Relaxed structures: GaAs

Biaxial strain was applied to GaAs in the (001) plane. Positive strain is tensile. The atoms and the rest of the lattice relaxed, so that the only stress is the imposed one.

GaAs (F-43m), -1.5% biaxial strain in the (001) plane, relaxed in PBE (Quantum ESPRESSO):
{"group": "I-4m2", "cell": {"a": 4.003, "c": 5.819}, "sites": [["As", "2a", 0, 0, 0], ["Ga", "2c", 0, 0.5, 0.25]]}

GaAs (F-43m), -0.75% biaxial strain in the (001) plane, relaxed in PBE (Quantum ESPRESSO):
{"group": "I-4m2", "cell": {"a": 4.033, "c": 5.783}, "sites": [["As", "2a", 0, 0, 0], ["Ga", "2c", 0, 0.5, 0.25]]}

GaAs (F-43m), +0.75% biaxial strain in the (001) plane, relaxed in PBE (Quantum ESPRESSO):
{"group": "I-4m2", "cell": {"a": 4.094, "c": 5.711}, "sites": [["As", "2a", 0, 0, 0], ["Ga", "2c", 0, 0.5, 0.25]]}

GaAs (F-43m), +1.5% biaxial strain in the (001) plane, relaxed in PBE (Quantum ESPRESSO):
{"group": "I-4m2", "cell": {"a": 4.125, "c": 5.676}, "sites": [["As", "2a", 0, 0, 0], ["Ga", "2c", 0, 0.5, 0.25]]}

GaAs (F-43m), +1.5% biaxial strain in the (001) plane, other dimensions held, relaxed in PBE (Quantum ESPRESSO):
{"group": "I-4m2", "cell": {"a": 4.125, "c": 5.747}, "sites": [["As", "2a", 0, 0, 0], ["Ga", "2c", 0, 0.5, 0.25]]}
